Relaxed structures from a DFT study of Be on Mg's site in MgO (Fm-3m)

They can include metastable forms and reference structures, such as a clean host or a free molecule. Learned potentials proposed many of the starting structures, and made any amorphous part.

A periodic cell (BeMg38O39, charge +1, net moment 1 μB), relaxed in DD-RSH-CAM:
78
Lattice="-6.306 4.204 6.306 -6.306 -6.306 4.204 6.306 4.204 6.306" pbc="T T T"
O 0.039 0.049 1.923
O -2.091 -2.08 2.092
Mg -2.103 0.009 2.144
Mg -4.142 -4.136 4.198
O -4.212 -2.097 4.197
Mg -2.089 -2.086 4.193
Mg -4.213 0.014 4.21
O -2.083 0.01 4.186
Mg 0.012 0.013 4.25
O -4.21 2.111 4.216
Mg -2.125 2.114 4.219
O -0.004 2.101 4.207
Mg 2.122 2.121 4.219
Be -5.833 -5.891 4.62
O -4.194 -4.191 6.315
O -6.306 -2.111 6.302
Mg -4.192 -2.097 6.31
O -2.107 -2.094 6.281
Mg -6.299 -0.017 6.31
O -4.192 -0.015 6.31
Mg -2.109 0.007 6.306
O 0.001 0.018 6.298
O -6.316 2.006 6.31
Mg -4.263 2.094 6.317
O -2.131 2.116 6.316
Mg -0.023 2.085 6.322
O 2.115 2.134 6.309
Mg -2.095 4.205 6.312
O -0.043 4.193 6.311
Mg 1.927 4.203 6.306
O 4.198 4.199 6.3
Mg -6.308 -4.154 6.361
Mg -2.052 -2.102 8.342
Mg -6.3 2.103 8.348
O -8.439 -2.107 8.427
Mg -6.33 -2.098 8.408
O -4.189 -2.101 8.443
Mg 0.007 -0.058 8.412
Mg -8.409 -0.009 8.404
O -6.308 -0.022 8.42
Mg -4.197 -0.01 8.414
O -2.088 -0.011 8.429
O -4.199 2.107 8.415
Mg -2.097 2.091 8.406
O 0 2.083 8.427
Mg 2.104 2.107 8.394
O -2.106 4.206 8.41
Mg -0.018 4.219 8.429
O 2.113 4.209 8.379
Mg -4.141 4.204 8.475
O -8.413 0.001 10.504
Mg -6.324 0.02 10.5
O -4.192 -0.031 10.509
Mg -2.101 0.043 10.515
O -6.302 2.129 10.478
Mg -4.209 2.099 10.505
O -2.078 2.086 10.511
Mg 0.011 2.149 10.505
O -4.208 4.211 10.51
Mg -2.085 4.207 10.52
O 0.004 4.199 10.501
O -2.096 6.313 10.519
O -10.639 -2.047 10.567
O 0.039 -0.18 10.557
Mg -0.001 6.36 10.562
Mg -8.392 0.009 12.616
O -6.307 -0.006 12.586
Mg -4.216 0.003 12.613
O -2.096 -0.008 12.605
Mg -6.301 2.097 12.591
O -4.202 2.099 12.59
Mg -2.123 2.103 12.619
Mg -4.204 4.201 12.618
O -2.115 4.184 12.612
Mg -2.056 6.242 12.612
O -6.316 2.105 14.616
Mg -4.265 2.105 14.707
O -4.201 4.207 14.72
